Relaxed structures: Nb

In pure Nb, a fraction x of the Nb atoms was replaced by Au. Every composition used one cell of 8 atoms, and the atoms and the lattice relaxed.

Nb7Au (Im-3m), relaxed in LDA (GPAW):
{"group": "Im-3m", "cell": {"a": 6.464}, "sites": [["Au", "2a", 0, 0, 0], ["Nb", "6b", 0, 0, 0.5], ["Nb", "8c", 0.25, 0.25, 0.25]]}

Nb3Au5 (Im-3m), unstable to distortion according to a learned potential, relaxed in LDA (GPAW):
{"group": "Im-3m", "cell": {"a": 6.502}, "sites": [["Au", "2a", 0, 0, 0], ["Au", "8c", 0.25, 0.25, 0.25], ["Nb", "6b", 0, 0, 0.5]]}

NbAu7 (Im-3m), unstable to distortion according to a learned potential, relaxed in PBEsol (VASP):
{"group": "Im-3m", "cell": {"a": 6.492}, "sites": [["Au", "6b", 0, 0, 0.5], ["Au", "8c", 0.25, 0.25, 0.25], ["Nb", "2a", 0, 0, 0]]}

NbAu7 (Im-3m), unstable to distortion according to a learned potential, relaxed in LDA (GPAW):
{"group": "Im-3m", "cell": {"a": 6.472}, "sites": [["Au", "6b", 0, 0, 0.5], ["Au", "8c", 0.25, 0.25, 0.25], ["Nb", "2a", 0, 0, 0]]}

Au (Im-3m), relaxed in LDA (GPAW):
{"group": "Im-3m", "cell": {"a": 3.232}, "sites": [["Au", "2a", 0, 0, 0]]}
